Relaxed structures: TiCoSi

In TiCoSi, every Co atom was replaced by Ni or Pt. Each began in the structure of TiCoSi, and the atoms and the lattice relaxed within its symmetry.

TiPtSi (Pnma), held on the lattice of TiCoSi, relaxed in PBEsol (VASP):
{"group": "Pnma", "cell": {"a": 6.056, "b": 3.675, "c": 6.812}, "sites": [["Pt", "4c", 0.1472, 0.25, 0.4395], ["Si", "4c", 0.2476, 0.75, 0.6235], ["Ti", "4c", 0.0262, 0.25, 0.8235]]}
